Relaxed structures: TiPtCo2

In TiPtCo2, every Co atom was replaced by Al, Ru or Ag. Each began in the structure of TiPtCo2, and the atoms and the lattice relaxed within its symmetry.

TiPtCo2 (P21/m), spin-polarized, relaxed in r2SCAN+rVV10:
{"group": "P2_1/m", "cell": {"a": 4.695, "b": 4.259, "c": 5.203, "beta": 93.9}, "sites": [["Co", "2e", 0.1814, 0.25, 0.2599], ["Co", "2e", 0.3583, 0.75, 0.5212], ["Pt", "2e", 0.324, 0.75, 0.016], ["Ti", "2e", 0.1392, 0.25, 0.7291]]}

TiPtAl2 (P21/m), relaxed in PBEsol:
{"group": "P2_1/m", "cell": {"a": 4.974, "b": 4.453, "c": 5.419, "beta": 90.85}, "sites": [["Al", "2e", 0.1939, 0.25, 0.2388], ["Al", "2e", 0.3385, 0.75, 0.4909], ["Pt", "2e", 0.3171, 0.75, 0.9862], ["Ti", "2e", 0.1523, 0.25, 0.7475]]}

TiPtAl2 (P21/m), relaxed in r2SCAN+rVV10:
{"group": "P2_1/m", "cell": {"a": 4.991, "b": 4.455, "c": 5.424, "beta": 90.62}, "sites": [["Al", "2e", 0.1994, 0.25, 0.2405], ["Al", "2e", 0.3389, 0.75, 0.4909], ["Pt", "2e", 0.3157, 0.75, 0.9856], ["Ti", "2e", 0.1502, 0.25, 0.7484]]}

TiPtRu2 (P21/m), relaxed in PBEsol:
{"group": "P2_1/m", "cell": {"a": 4.746, "b": 4.351, "c": 5.474, "beta": 90.68}, "sites": [["Pt", "2e", 0.3298, 0.75, 0.0085], ["Ru", "2e", 0.1711, 0.25, 0.2727], ["Ru", "2e", 0.3256, 0.75, 0.5073], ["Ti", "2e", 0.1577, 0.25, 0.753]]}

TiPtRu2 (P21/m), relaxed in r2SCAN+rVV10:
{"group": "P2_1/m", "cell": {"a": 4.766, "b": 4.357, "c": 5.487, "beta": 90.95}, "sites": [["Pt", "2e", 0.3299, 0.75, 0.009], ["Ru", "2e", 0.1709, 0.25, 0.2726], ["Ru", "2e", 0.327, 0.75, 0.5083], ["Ti", "2e", 0.1558, 0.25, 0.7522]]}

TiPtAg2 (P21/m), relaxed in PBEsol:
{"group": "P2_1/m", "cell": {"a": 4.82, "b": 4.64, "c": 5.691, "beta": 91.42}, "sites": [["Ag", "2e", 0.1633, 0.75, 0.72], ["Ag", "2e", 0.3347, 0.25, 0.5103], ["Pt", "2e", 0.3264, 0.25, 0.0111], ["Ti", "2e", 0.1601, 0.75, 0.1943]]}

TiPtAg2 (P21/m), relaxed in r2SCAN+rVV10:
{"group": "P2_1/m", "cell": {"a": 4.83, "b": 4.654, "c": 5.751, "beta": 91.82}, "sites": [["Ag", "2e", 0.1622, 0.75, 0.7141], ["Ag", "2e", 0.3368, 0.25, 0.5138], ["Pt", "2e", 0.3259, 0.25, 0.0145], ["Ti", "2e", 0.1589, 0.75, 0.1872]]}

TiPtAg2 (P21/m), held on the lattice of TiPtCo2, relaxed in r2SCAN:
{"group": "P2_1/m", "cell": {"a": 4.716, "b": 4.274, "c": 5.219, "beta": 93.99}, "sites": [["Ag", "2e", 0.1564, 0.25, 0.2678], ["Ag", "2e", 0.3357, 0.75, 0.5161], ["Pt", "2e", 0.3336, 0.75, 0.0148], ["Ti", "2e", 0.1584, 0.25, 0.7766]]}

TiPtAg2 (P21/m), held on the lattice of TiPtCo2, relaxed in PBEsol:
{"group": "P2_1/m", "cell": {"a": 4.594, "b": 4.178, "c": 5.234, "beta": 92.11}, "sites": [["Ag", "2e", 0.1601, 0.25, 0.2648], ["Ag", "2e", 0.3333, 0.75, 0.5097], ["Pt", "2e", 0.3308, 0.75, 0.0086], ["Ti", "2e", 0.1624, 0.25, 0.7721]]}

TiPtAg2 (P21/m), held on the lattice of TiPtCo2, relaxed in r2SCAN+rVV10:
{"group": "P2_1/m", "cell": {"a": 4.694, "b": 4.259, "c": 5.203, "beta": 93.87}, "sites": [["Ag", "2e", 0.1567, 0.25, 0.2671], ["Ag", "2e", 0.3357, 0.75, 0.5156], ["Pt", "2e", 0.3335, 0.75, 0.0144], ["Ti", "2e", 0.1586, 0.25, 0.7752]]}
